Relaxed structures from a DFT study of interstitial Ni in AlF3 (R-3c)

They can include metastable forms and reference structures, such as a clean host or a free molecule. Learned potentials proposed many of the starting structures, and made any amorphous part.

A periodic cell (Al38F114Ni, charge +3, atomic moments summing to 1 μB), relaxed in r2SCAN:
153
Lattice="0 0 -12.4844 7.326 9.8692 4.1615 12.21 -1.4099 -4.1615" pbc="T T T"
F 12.636 -0.04 -15.629
Al 12.209 1.362 -14.617
F 11.204 0.296 -13.574
F 13.639 1.084 -13.565
F 11.749 2.759 -13.56
F 6.315 0.346 -13.508
F 8.767 1.087 -13.538
F 16.147 5.366 -13.397
Al 4.879 0.03 -12.461
Al 9.79 0.012 -12.524
Al 12.127 4.095 -12.509
Al 14.655 5.638 -12.503
F 10.783 -1.07 -11.476
F 3.433 -0.318 -11.451
F 8.348 -0.314 -11.498
F 10.213 1.43 -11.472
F 15.44 4.183 -11.505
F 13.003 5.684 -11.504
F 15.522 7.045 -11.507
F 18.037 8.051 -11.494
F 5.333 1.405 -11.413
F 3.475 3.112 -11.425
F 13.139 3.137 -11.374
F 8.333 3.156 -11.436
F 5.887 3.903 -11.412
F 10.777 3.94 -11.403
Al 4.915 2.81 -10.369
Al 9.757 2.802 -10.386
Al 14.589 2.783 -10.351
Al 17.159 7.005 -10.352
Al 12.22 7.124 -10.353
F 2.005 0.011 -9.386
F 11.763 -0.023 -9.35
F 8.767 1.713 -9.36
F 11.203 2.474 -9.35
F 9.335 4.226 -9.367
F 6.384 5.977 -9.404
F 11.237 5.958 -9.424
F 8.791 6.729 -9.41
F 16.637 8.44 -9.427
F 6.928 -0.052 -9.337
F 13.637 1.716 -9.322
F 3.884 1.77 -9.342
F 6.341 2.482 -9.347
F 14.21 4.228 -9.343
F 4.461 4.26 -9.328
F 16.099 5.952 -9.345
F 13.662 6.731 -9.346
F 11.772 8.48 -9.324
Al 2.426 1.43 -8.352
Al 5.041 5.626 -8.352
Al 9.754 5.65 -8.355
Al 7.344 1.405 -8.308
Al 12.189 1.39 -8.297
Al 14.656 5.64 -8.311
F 3.427 0.347 -7.319
F 8.336 0.329 -7.252
F 13.209 0.31 -7.287
F 1.01 1.113 -7.292
F 5.883 1.058 -7.322
F 7.763 2.819 -7.275
F 2.844 2.906 -7.331
F 10.765 4.573 -7.323
F 15.66 4.558 -7.267
F 8.313 5.31 -7.302
F 13.229 5.314 -7.265
F 15.093 7.043 -7.264
F 10.19 7.056 -7.313
F 8.293 8.768 -7.3
F 10.771 1.118 -7.241
F 12.662 2.825 -7.243
F 5.859 4.543 -7.243
F 5.368 6.983 -7.216
F 13.216 8.778 -7.239
Al 0.019 0.018 -6.271
Al 4.85 0.017 -6.299
Al 12.157 4.244 -6.286
Al 9.735 8.472 -6.277
Al 14.71 8.514 -6.296
Al 9.764 0.053 -6.197
Al 7.353 4.225 -6.224
F 4.424 1.419 -5.259
F 14.189 1.41 -5.255
F 3.883 3.926 -5.265
F 11.766 5.686 -5.256
F 18.527 7.346 -5.253
F 16.156 8.143 -5.266
F 11.222 8.158 -5.255
F 6.289 -0.281 -5.242
F 11.177 -0.325 -5.166
F 9.322 1.441 -5.181
F 6.33 3.134 -5.22
F 11.24 3.202 -5.172
F 8.789 3.919 -5.192
F 13.735 4.079 -5.151
F 6.907 5.636 -5.175
F 8.785 7.383 -5.193
F 6.342 8.122 -5.153
F 16.351 5.609 -5.1
F 13.78 7.224 -5.145
Al 14.691 2.685 -4.163
Al 4.887 2.781 -4.209
Ni 14.699 5.655 -4.208
Al 12.095 7.089 -4.189
Al 9.769 2.838 -4.142
Al 7.356 7.038 -4.134
Al 17.192 7.203 -4.129
F 13.225 5.882 -3.254
F 5.901 1.709 -3.153
F 10.789 1.735 -3.156
F 3.453 2.472 -3.159
F 13.234 2.472 -3.161
F 5.338 4.189 -3.183
F 15.186 4.173 -3.221
F 15.656 6.886 -3.202
F 12.638 8.431 -3.16
F 2.908 -0.022 -3.137
F 7.796 -0.022 -3.085
F 8.331 2.494 -3.111
F 10.213 4.223 -3.083
F 8.342 5.966 -3.096
F 5.876 6.716 -3.057
F 10.793 6.678 -3.091
F 7.77 8.46 -3.119
F 17.58 8.539 -3.089
Al 2.448 1.379 -2.113
Al 7.319 1.431 -2.066
Al 4.901 5.528 -2.147
Al 9.757 5.612 -2.045
F 1.429 0.322 -1.063
F 3.858 4.49 -1.112
F 11.216 8.792 -1.089
F 8.768 9.53 -1.059
F 3.868 1.096 -1.035
F 6.867 2.838 -1.041
F 8.741 4.555 -1.027
F 6.242 5.317 -1.006
F 11.235 5.28 -1.001
F 9.375 7.033 -1.031
F 16.064 8.786 -1.008
F 13.672 4.481 -0.911
F 14.143 7.066 -0.914
Al 7.311 4.222 0.017
Al 9.8 8.462 -0.031
Al 14.59 8.598 -0.031
F 7.743 5.66 1.001
F 5.88 7.418 0.998
F 10.873 7.363 0.988
F 8.37 8.133 1.009
F 13.251 8.201 1.104
Al 7.366 7.073 2.03
F 6.891 8.456 3.072
Al 7.315 9.846 4.132

A periodic cell (Al16F48Ni), relaxed in r2SCAN:
65
Lattice="-4.884 -8.4593 0 -9.768 0 0 -4.884 -2.8198 -8.323" pbc="T T T"
Al -9.704 -2.848 -8.316
F -9.298 -9.898 -7.294
F -11.185 -8.154 -7.308
F -16.097 -8.083 -7.283
F -13.639 -7.432 -7.321
F -8.768 -7.387 -7.292
F -11.797 -5.698 -7.275
F -6.888 -5.646 -7.299
F -8.732 -3.951 -7.285
F -13.613 -3.922 -7.332
F -11.115 -3.285 -7.254
F -6.286 -3.158 -7.282
F -14.151 -9.924 -7.215
Al -14.657 -8.473 -6.265
Al -9.759 -8.489 -6.265
Al -12.208 -4.259 -6.266
Al -7.31 -4.241 -6.256
F -10.745 -4.541 -5.264
F -15.671 -9.549 -5.24
F -10.784 -9.544 -5.228
F -13.234 -8.789 -5.2
F -8.332 -8.803 -5.216
F -10.173 -7.071 -5.21
F -15.085 -7.044 -5.244
F -13.229 -5.306 -5.227
F -8.312 -5.331 -5.195
F -5.886 -4.558 -5.219
F -12.641 -2.835 -5.243
F -7.751 -2.835 -5.215
Al -12.222 -9.872 -4.18
Al -9.806 -5.618 -4.237
Al -4.897 -5.641 -4.194
Al -12.208 -1.436 -4.198
F -11.364 -5.867 -3.322
F -6.868 -8.465 -3.181
F -11.822 -8.45 -3.156
F -13.713 -6.745 -3.165
F -6.344 -5.991 -3.161
F -11.203 -2.503 -3.155
F -3.869 -1.753 -3.155
F -8.769 -6.722 -3.09
F -9.358 -4.265 -3.136
F -4.477 -4.234 -3.14
F -6.32 -2.477 -3.14
F -8.769 -1.779 -3.138
Al -7.216 -7.115 -2.065
Al -12.292 -7.021 -2.116
Al -9.781 -2.838 -2.096
Al -4.886 -2.813 -2.102
Ni -9.987 -6.823 -1.636
F -13.286 -8.187 -1.149
F -5.786 -7.348 -1.056
F -7.698 -5.692 -1.058
F -12.779 -5.552 -1.142
F -10.804 -3.913 -1.074
F -5.896 -3.888 -1.058
F -8.348 -3.202 -1.06
F -5.309 -1.391 -1.075
F -8.062 -8.288 -0.983
F -3.46 -3.109 -1.043
F -10.224 -1.44 -1.048
F -11.25 -7.233 -0.445
Al -7.318 -4.258 -0.017
Al -2.468 -4.227 -0.026
Al -9.748 -0.029 -0.016

A periodic cell (Al16F48Ni, charge -1, atomic moments summing to 0.9 μB), relaxed in r2SCAN:
65
Lattice="-4.884 -8.4593 0 -9.768 0 0 -4.884 -2.8198 -8.323" pbc="T T T"
Al -7.359 -7.027 -8.297
Al -4.91 -2.84 -8.277
Al -9.76 -2.842 -8.247
F -13.465 -3.845 -7.429
F -14.252 -9.802 -7.297
F -16.12 -8.1 -7.261
F -11.23 -8.143 -7.298
F -8.819 -7.412 -7.292
F -13.664 -7.334 -7.281
F -11.735 -5.646 -7.321
F -6.967 -5.638 -7.305
F -9.345 -9.879 -7.25
F -8.71 -3.849 -7.229
F -11.156 -3.138 -7.201
F -6.34 -3.12 -7.249
Al -9.804 -8.467 -6.232
Al -14.682 -8.411 -6.229
Al -12.182 -4.247 -6.24
Al -7.181 -4.286 -6.046
F -5.273 -4.709 -5.933
F -8.571 -5.525 -5.427
F -7.916 -2.594 -5.289
F -15.684 -9.529 -5.202
F -10.803 -9.541 -5.197
F -8.358 -8.782 -5.192
F -13.242 -8.661 -5.189
F -15.113 -7.053 -5.163
F -10.341 -7.122 -5.16
F -13.008 -5.397 -5.174
F -10.772 -4.526 -5.168
F -12.674 -2.824 -5.209
Al -4.884 -5.471 -4.325
Al -12.278 -9.785 -4.184
Al -9.803 -5.683 -4.189
Al -2.468 -1.421 -4.17
Ni -6.914 -4.444 -3.67
F -13.639 -6.593 -3.157
F -6.933 -8.532 -3.069
F -11.836 -8.399 -3.135
F -8.771 -6.739 -3.119
F -11.181 -5.956 -3.069
F -9.362 -4.236 -3.132
F -4.243 -4.128 -3.136
F -11.231 -2.505 -3.126
F -6.349 -2.324 -3.051
F -8.802 -1.709 -3.093
F -3.906 -1.683 -3.111
F -6.25 -6.195 -2.929
Al -12.265 -7.005 -2.085
Al -9.802 -2.82 -2.076
Al -4.865 -2.804 -2.083
Al -7.379 -7.136 -2.014
F -13.325 -8.057 -1.092
F -5.908 -3.923 -1.091
F -8.34 -3.177 -1.068
F -8.399 -8.165 -1.026
F -10.845 -7.445 -1.006
F -7.807 -5.667 -1.01
F -12.648 -5.617 -1.011
F -10.79 -3.901 -1.033
F -3.465 -3.134 -1.017
F -10.212 -1.439 -1.005
F -5.314 -1.446 -0.97
F -5.985 -7.443 -0.929
Al -7.34 -4.238 -0.003

A periodic cell (Al16F48Ni, charge -1, atomic moments summing to 0.9 μB), relaxed in r2SCAN:
65
Lattice="-4.884 -8.4593 0 -9.768 0 0 -4.884 -2.8198 -8.323" pbc="T T T"
Al -12.203 -7.03 -8.304
Al -9.841 -2.828 -8.29
Al -4.908 -2.848 -8.298
F -14.251 -9.855 -7.285
F -9.383 -9.908 -7.265
F -16.096 -8.109 -7.26
F -11.218 -8.133 -7.275
F -8.785 -7.383 -7.317
F -6.358 -3.186 -7.28
F -13.616 -7.372 -7.242
F -11.787 -5.634 -7.227
F -13.675 -3.919 -7.245
F -8.819 -3.862 -7.21
F -11.252 -3.115 -7.203
F -6.845 -5.702 -7.113
Al -9.76 -8.442 -6.268
Al -14.677 -8.433 -6.247
Al -7.353 -4.272 -6.212
Al -12.237 -4.235 -6.195
F -8.3 -8.753 -5.281
F -15.69 -9.506 -5.229
F -10.792 -9.505 -5.209
F -13.251 -8.821 -5.199
F -10.2 -7.05 -5.201
F -13.242 -5.295 -5.151
F -5.922 -4.557 -5.171
F -12.653 -2.823 -5.176
F -7.752 -2.828 -5.187
F -15.055 -7.045 -5.148
F -8.374 -5.297 -5.142
F -10.811 -4.576 -5.147
Al -7.353 -9.842 -4.188
Al -7.333 -1.409 -4.156
Al -9.809 -5.664 -4.125
Al -4.92 -5.61 -4.114
F -4.014 -1.619 -3.325
F -11.08 -2.364 -3.189
F -11.835 -8.44 -3.134
F -6.946 -8.449 -3.107
F -8.793 -6.732 -3.091
F -11.206 -6.062 -3.091
F -6.371 -6 -3.107
F -9.359 -4.26 -3.088
F -4.652 -4.169 -3.145
F -6.366 -2.445 -3.091
F -8.745 -1.752 -3.092
F -13.68 -6.653 -3.033
Al -7.364 -7.048 -2.053
Al -12.247 -7.086 -2.03
F -12.279 -4.074 -2.04
Al -9.728 -2.856 -2.047
Al -4.918 -2.743 -2.012
F -13.259 -8.253 -1.054
F -8.221 -3.084 -1.05
Ni -2.877 -2.289 -1.143
F -8.38 -8.126 -1.011
F -10.776 -7.369 -1.027
F -5.928 -7.419 -1.021
F -7.778 -5.634 -1.017
F -5.899 -3.915 -1.002
F -10.248 -1.446 -1.012
F -5.61 -1.306 -1.007
F -12.689 -5.932 -0.767
F -10.415 -3.929 -0.784
Al -12.2 -4.272 -0.14

A periodic cell (Al16F48Ni, charge +3, atomic moments summing to 1 μB), relaxed in r2SCAN:
65
Lattice="-4.884 -8.4593 0 -9.768 0 0 -4.884 -2.8198 -8.323" pbc="T T T"
Al -12.209 -7.053 -8.3
F -9.304 -9.845 -7.303
F -16.079 -8.153 -7.31
F -11.192 -8.133 -7.287
F -13.655 -7.388 -7.288
F -11.784 -5.633 -7.283
F -6.805 -5.649 -7.312
F -8.837 -3.979 -7.327
F -11.229 -3.15 -7.3
F -6.346 -3.036 -7.327
F -14.221 -9.917 -7.243
F -8.723 -7.349 -7.237
F -13.693 -3.878 -7.232
Al -7.326 -4.199 -6.537
Al -14.674 -8.459 -6.264
Al -9.758 -8.477 -6.263
Al -12.204 -4.217 -6.256
F -10.808 -9.571 -5.196
F -15.671 -9.493 -5.188
F -8.37 -8.816 -5.175
F -13.241 -8.731 -5.205
F -10.222 -7.085 -5.201
F -15.1 -6.992 -5.215
F -13.178 -5.316 -5.199
F -10.714 -4.582 -5.203
F -7.812 -2.869 -5.202
F -12.597 -2.84 -5.177
F -8.223 -5.293 -5.134
F -5.947 -4.468 -5.148
Al -12.244 -9.709 -4.174
Al -2.443 -1.413 -4.153
Al -14.507 -5.717 -4.142
Al -9.907 -5.744 -4.142
Ni -7.337 -4.231 -3.841
F -9.154 -4.226 -3.154
F -6.43 -2.667 -3.165
F -11.71 -8.447 -3.088
F -6.932 -8.431 -3.121
F -13.656 -6.806 -3.083
F -8.787 -6.684 -3.11
F -11.273 -5.921 -3.084
F -6.386 -5.844 -3.149
F -4.469 -4.271 -3.11
F -11.155 -2.481 -3.121
F -3.898 -1.798 -3.122
F -8.731 -1.738 -3.124
Al -12.212 -7.056 -2.017
Al -7.368 -7.102 -2.016
Al -4.808 -2.849 -2.009
Al -9.787 -2.735 -2.007
F -5.856 -7.349 -1.094
F -7.758 -5.637 -1.056
F -10.752 -3.929 -1.088
F -5.891 -3.9 -1.051
F -8.326 -3.148 -1.054
F -5.362 -1.409 -1.102
F -13.165 -8.182 -1.024
F -8.348 -8.171 -1.011
F -10.754 -7.327 -1.033
F -12.696 -5.651 -1.028
F -3.403 -3.137 -0.994
F -10.228 -1.371 -0.995
Al -9.824 -8.454 -0.021
Al -14.611 -8.409 -0.013
Al -12.188 -4.276 -0.013

A periodic cell (Al16F48Ni, charge +1, atomic moments summing to 1 μB), relaxed in r2SCAN:
65
Lattice="-4.884 -8.4593 0 -9.768 0 0 -4.884 -2.8198 -8.323" pbc="T T T"
Al -14.67 -11.26 -8.32
Al -9.771 -11.257 -8.319
Al -7.331 -7.054 -8.309
Al -12.216 -7.039 -8.298
F -14.227 -9.853 -7.291
F -9.33 -9.855 -7.297
F -16.106 -8.128 -7.282
F -11.204 -8.123 -7.305
F -13.664 -7.372 -7.296
F -8.776 -7.36 -7.289
F -11.794 -5.622 -7.295
F -6.901 -5.639 -7.274
F -13.66 -3.886 -7.287
F -8.772 -3.878 -7.284
F -11.215 -3.135 -7.289
F -6.323 -3.134 -7.282
Al -9.764 -8.458 -6.27
Al -14.672 -8.446 -6.258
Al -12.219 -4.206 -6.258
Al -7.334 -4.221 -6.28
F -15.658 -9.526 -5.211
F -10.781 -9.521 -5.227
F -13.237 -8.758 -5.212
F -8.343 -8.776 -5.212
F -10.231 -7.067 -5.227
F -15.092 -7.036 -5.207
F -13.206 -5.295 -5.211
F -8.366 -5.279 -5.201
F -10.79 -4.558 -5.212
F -5.901 -4.563 -5.204
F -12.646 -2.807 -5.207
F -7.74 -2.799 -5.201
Al -12.215 -9.788 -4.207
Al -7.328 -9.85 -4.189
Al -9.839 -5.686 -4.204
Al -14.614 -5.643 -4.189
F -6.248 -2.438 -3.159
F -11.798 -8.447 -3.122
F -6.896 -8.438 -3.143
F -13.667 -6.708 -3.114
F -8.762 -6.688 -3.136
F -11.236 -5.983 -3.135
F -6.339 -5.94 -3.127
F -9.419 -4.267 -3.098
F -4.48 -4.216 -3.12
Ni -7.403 -4.096 -3.129
F -11.208 -2.466 -3.132
F -8.724 -1.809 -3.126
F -3.855 -1.722 -3.12
Al -7.344 -7.085 -2.067
Al -12.228 -7.04 -2.066
Al -4.81 -2.783 -2.051
Al -9.838 -2.777 -2.048
F -7.752 -5.632 -1.05
F -5.899 -3.854 -1.055
F -8.36 -3.157 -1.055
F -13.226 -8.123 -1.044
F -8.349 -8.13 -1.046
F -10.784 -7.371 -1.047
F -5.899 -7.369 -1.048
F -12.651 -5.624 -1.042
F -10.786 -3.886 -1.029
F -3.418 -3.134 -1.027
F -10.219 -1.377 -1.042
F -5.312 -1.396 -1.042

A periodic cell (Al16F48Ni, charge +3, net moment 3 μB), relaxed in HSE06:
65
Lattice="-4.884 -8.4593 0 -9.768 0 0 -4.884 -2.8198 -8.323" pbc="T T T"
F -8.976 -7.104 -7.371
F -11.441 -5.61 -7.359
F -8.912 -4.22 -7.361
F -14.184 -9.881 -7.263
F -9.383 -9.824 -7.298
F -16.128 -8.174 -7.282
F -13.679 -7.337 -7.272
F -13.593 -3.886 -7.297
F -6.346 -3.221 -7.308
F -11.291 -8.149 -7.181
F -6.849 -5.707 -7.188
F -11.203 -3.079 -7.16
Al -14.668 -8.46 -6.258
Al -9.78 -8.438 -6.25
Al -12.204 -4.263 -6.254
Al -7.328 -4.258 -6.241
F -8.27 -8.753 -5.325
F -13.228 -5.395 -5.326
F -7.796 -2.786 -5.314
F -15.653 -9.58 -5.235
F -13.209 -8.75 -5.233
F -15.147 -7.059 -5.231
F -10.185 -7.076 -5.181
F -8.326 -5.274 -5.176
F -10.836 -4.556 -5.163
F -10.652 -9.707 -5.137
F -5.795 -4.382 -5.144
F -12.966 -2.847 -5.089
Al -12.323 -9.838 -4.184
Al -14.622 -5.77 -4.153
Ni -4.84 -2.81 -4.19
Al -7.244 -9.727 -4.133
Al -9.777 -5.643 -4.112
F -6.314 -2.606 -3.276
F -4.333 -4.288 -3.244
F -3.909 -1.554 -3.233
F -11.777 -8.516 -3.126
F -6.829 -8.39 -3.123
F -13.639 -6.796 -3.144
F -8.754 -6.726 -3.122
F -11.224 -5.994 -3.125
F -6.297 -5.947 -3.117
F -9.351 -4.218 -3.123
F -11.233 -2.447 -3.139
F -8.77 -1.762 -3.135
Al -12.227 -7.052 -2.088
Al -7.336 -7.047 -2.074
Al -9.759 -2.816 -2.09
F -8.378 -8.163 -1.026
F -13.22 -8.1 -1.032
F -5.928 -7.383 -1.019
F -10.811 -7.317 -1.035
F -7.827 -5.692 -1.036
F -12.666 -5.593 -1.041
F -10.705 -3.909 -1.048
F -8.283 -3.162 -1.029
F -10.17 -1.421 -1.047
F -5.864 -4.001 -0.909
F -3.382 -3.07 -0.919
F -5.439 -1.391 -0.902
Al -4.886 -2.823 -0.075
Al -14.66 -8.457 -0.036
Al -9.84 -8.337 -0.025
Al -7.414 -4.347 -0.029
Al -12.076 -4.245 -0.044

A periodic cell (Al16F48Ni, charge +2, net moment 2 μB), relaxed in HSE06:
65
Lattice="-4.884 -8.4593 0 -9.768 0 0 -4.884 -2.8198 -8.323" pbc="T T T"
Al -12.21 -7.049 -8.298
F -14.221 -9.896 -7.259
F -9.334 -9.863 -7.296
F -16.087 -8.136 -7.295
F -11.19 -8.12 -7.292
F -13.649 -7.4 -7.295
F -8.74 -7.369 -7.26
F -6.856 -5.657 -7.296
F -11.796 -5.629 -7.294
F -13.671 -3.884 -7.259
F -8.798 -3.924 -7.297
F -11.215 -3.151 -7.297
F -6.328 -3.109 -7.299
Al -7.326 -4.23 -6.429
Al -14.672 -8.462 -6.265
Al -9.756 -8.475 -6.265
Al -12.204 -4.211 -6.265
F -15.663 -9.5 -5.191
F -10.804 -9.545 -5.208
F -13.234 -8.765 -5.207
F -8.36 -8.813 -5.194
F -10.21 -7.078 -5.208
F -15.076 -7.019 -5.208
F -13.183 -5.304 -5.207
F -8.291 -5.28 -5.157
F -10.752 -4.583 -5.21
F -5.933 -4.539 -5.158
F -7.755 -2.867 -5.157
F -12.606 -2.833 -5.192
Al -17.095 -9.869 -4.174
Al -12.223 -9.739 -4.171
Al -14.532 -5.694 -4.17
Al -9.876 -5.715 -4.171
Ni -7.326 -4.228 -3.716
F -11.747 -8.44 -3.097
F -6.93 -8.44 -3.126
F -13.648 -6.759 -3.098
F -8.759 -6.673 -3.127
F -11.24 -5.953 -3.1
F -6.359 -5.901 -3.133
F -9.259 -4.234 -3.131
F -4.493 -4.248 -3.126
F -6.366 -2.555 -3.128
F -11.172 -2.468 -3.124
F -8.727 -1.767 -3.127
F -3.88 -1.78 -3.126
Al -7.355 -7.107 -2.03
Al -12.211 -7.049 -2.032
Al -9.804 -2.767 -2.03
Al -4.82 -2.815 -2.03
F -5.879 -7.382 -1.069
F -7.733 -5.63 -1.073
F -10.779 -3.906 -1.067
F -5.907 -3.882 -1.071
F -8.334 -3.176 -1.075
F -5.32 -1.399 -1.068
F -13.194 -8.149 -1.035
F -8.348 -8.144 -1.014
F -10.764 -7.35 -1.037
F -12.671 -5.645 -1.038
F -3.422 -3.156 -1.016
F -10.205 -1.386 -1.015
Al -14.621 -8.433 -0.005
Al -9.807 -8.445 -0.005
Al -12.203 -4.27 -0.005

A periodic cell (Al16F48Ni, charge +1, net moment 1 μB), relaxed in HSE06:
65
Lattice="-4.884 -8.4593 0 -9.768 0 0 -4.884 -2.8198 -8.323" pbc="T T T"
Al -17.102 -7.077 -8.32
Al -12.217 -7.06 -8.293
Al -14.645 -2.821 -8.309
Al -9.786 -2.834 -8.321
F -14.237 -9.889 -7.287
F -9.34 -9.885 -7.28
F -16.093 -8.137 -7.289
F -11.202 -8.135 -7.29
F -13.65 -7.414 -7.295
F -8.77 -7.405 -7.291
F -6.919 -5.66 -7.284
F -11.795 -5.642 -7.304
F -13.652 -3.909 -7.289
F -8.768 -3.901 -7.288
F -11.215 -3.163 -7.298
F -6.313 -3.166 -7.275
Al -14.669 -8.481 -6.258
Al -9.77 -8.483 -6.257
Al -12.213 -4.226 -6.269
Al -7.329 -4.242 -6.285
F -15.672 -9.539 -5.206
F -10.787 -9.541 -5.206
F -13.236 -8.803 -5.213
F -8.348 -8.806 -5.208
F -15.064 -7.065 -5.214
F -10.206 -7.082 -5.212
F -13.189 -5.317 -5.227
F -8.361 -5.291 -5.2
F -10.788 -4.587 -5.23
F -5.903 -4.617 -5.202
F -12.636 -2.836 -5.212
F -7.736 -2.832 -5.203
Al -12.227 -9.835 -4.188
Al -14.575 -5.679 -4.204
Al -9.835 -5.684 -4.207
Al -2.46 -1.42 -4.188
F -9.431 -4.193 -3.157
F -11.788 -8.483 -3.114
F -6.926 -8.472 -3.131
F -13.61 -6.731 -3.14
F -8.717 -6.64 -3.127
F -11.198 -6.005 -3.124
F -6.241 -6.036 -3.1
Ni -7.401 -4.36 -3.129
F -4.488 -4.246 -3.136
F -11.233 -2.464 -3.113
F -6.331 -2.505 -3.126
F -8.758 -1.779 -3.119
F -3.894 -1.762 -3.142
Al -12.208 -7.071 -2.067
Al -9.839 -2.774 -2.051
Al -4.844 -2.818 -2.067
Al -7.328 -7.131 -2.048
F -7.724 -5.658 -1.056
F -5.907 -3.886 -1.051
F -8.37 -3.192 -1.054
F -13.228 -8.133 -1.042
F -8.353 -8.15 -1.042
F -10.775 -7.404 -1.047
F -5.901 -7.407 -1.027
F -12.632 -5.654 -1.049
F -10.794 -3.891 -1.04
F -3.445 -3.177 -1.043
F -10.217 -1.393 -1.028
F -5.308 -1.424 -1.049

A periodic cell (Al16F48Ni), relaxed in HSE06:
65
Lattice="-4.884 -8.4593 0 -9.768 0 0 -4.884 -2.8198 -8.323" pbc="T T T"
Al -12.226 -7.061 -8.3
Al -9.772 -2.826 -8.321
F -14.248 -9.866 -7.282
F -9.352 -9.851 -7.313
F -16.067 -8.098 -7.292
F -11.185 -8.102 -7.282
F -8.743 -7.403 -7.29
F -11.782 -5.618 -7.315
F -6.879 -5.624 -7.349
F -8.75 -3.871 -7.294
F -13.618 -3.842 -7.295
F -6.308 -3.153 -7.271
F -11.186 -3.145 -7.272
F -13.635 -7.344 -7.211
Al -9.772 -8.468 -6.259
Al -7.326 -4.252 -6.274
Al -12.18 -4.213 -6.255
Al -14.652 -8.459 -6.242
F -8.417 -5.414 -5.413
F -13.187 -5.297 -5.251
F -5.875 -4.617 -5.254
F -10.787 -9.553 -5.232
F -15.675 -9.509 -5.205
F -13.228 -8.83 -5.204
F -8.352 -8.813 -5.221
F -15.053 -7.058 -5.184
F -10.264 -7.085 -5.241
F -10.77 -4.607 -5.199
F -7.742 -2.857 -5.19
F -12.602 -2.821 -5.185
Al -12.203 -9.869 -4.174
Al -7.334 -9.842 -4.16
Al -9.742 -5.742 -4.19
Al -14.569 -5.629 -4.208
F -13.568 -6.687 -3.172
F -9.382 -4.161 -3.16
F -4.434 -4.196 -3.168
F -11.779 -8.455 -3.14
F -6.916 -8.41 -3.146
F -8.981 -7.04 -3.135
F -11.18 -5.952 -3.114
F -6.149 -5.981 -3.075
Ni -7.595 -4.794 -3.107
F -11.195 -2.421 -3.107
F -6.289 -2.445 -3.127
F -8.734 -1.743 -3.095
F -3.863 -1.738 -3.107
Al -12.187 -7.047 -2.094
Al -7.453 -7.044 -2.073
Al -9.793 -2.767 -2.055
Al -4.878 -2.817 -2.08
F -13.25 -8.094 -1.08
F -5.953 -7.405 -1.056
F -10.795 -3.884 -1.076
F -5.916 -3.906 -1.056
F -8.347 -8.191 -1.031
F -10.788 -7.405 -1.033
F -12.618 -5.644 -1.048
F -8.382 -3.176 -1.006
F -3.467 -3.179 -1.046
F -10.201 -1.391 -1.021
F -5.319 -1.43 -1.023
F -7.832 -5.774 -0.791
Al -4.9 -8.427 -0.013
Al -12.209 -4.236 -0.012

A periodic cell (Al16F48Ni, charge -1, net moment 1 μB), relaxed in HSE06:
65
Lattice="-4.884 -8.4593 0 -9.768 0 0 -4.884 -2.8198 -8.323" pbc="T T T"
F -6.293 -3.191 -7.393
F -9.255 -9.952 -7.266
F -14.207 -9.932 -7.303
F -16.007 -8.162 -7.309
F -11.089 -8.161 -7.347
F -13.541 -7.481 -7.283
F -8.67 -7.472 -7.272
F -11.769 -5.701 -7.278
F -6.903 -5.69 -7.274
F -13.615 -3.965 -7.281
F -8.71 -3.913 -7.307
F -11.163 -3.228 -7.327
Al -14.576 -8.517 -6.27
Al -9.71 -8.521 -6.269
Al -12.187 -4.287 -6.261
Al -7.267 -4.226 -6.301
F -5.787 -4.512 -5.386
F -10.767 -9.543 -5.296
F -14.921 -7.099 -5.295
F -10.189 -7.087 -5.292
F -10.767 -4.62 -5.252
F -7.678 -2.814 -5.292
F -15.625 -9.554 -5.239
F -13.183 -8.889 -5.212
F -8.314 -8.851 -5.167
F -13.164 -5.332 -5.169
F -8.391 -5.269 -5.246
F -12.565 -2.849 -5.241
Al -9.867 -5.731 -4.177
Al -12.129 -1.466 -4.167
Al -7.258 -1.473 -4.177
Al -14.588 -5.733 -4.101
Ni -6.968 -5.637 -3.657
F -11.798 -8.463 -3.175
F -11.331 -6.041 -3.206
F -11.091 -2.521 -3.166
F -5.996 -2.18 -3.187
F -6.821 -8.599 -3.069
F -13.638 -6.82 -3.053
F -8.963 -6.828 -3.144
F -9.601 -4.364 -3.096
F -4.351 -4.252 -3.117
F -8.669 -1.826 -3.128
F -3.689 -1.838 -3.067
F -7.321 -3.978 -3.004
Al -12.181 -7.12 -2.078
Al -7.162 -7.121 -2.06
Al -9.684 -2.897 -2.102
Al -4.804 -2.87 -2.095
F -10.718 -7.445 -1.088
F -10.107 -1.446 -1.088
F -13.11 -8.209 -1
F -8.255 -8.161 -1.044
F -5.748 -7.424 -1.014
F -12.562 -5.708 -1.026
F -10.751 -3.889 -1.013
F -5.813 -3.87 -0.999
F -3.402 -3.233 -1.015
F -5.198 -1.455 -1.027
F -7.715 -5.748 -0.939
F -8.364 -3.195 -0.938
Al -12.151 -4.282 -0.002
Al -7.267 -4.289 -0.043
Al -9.687 -0.071 -0.009
Al -4.825 -0.041 -0.035
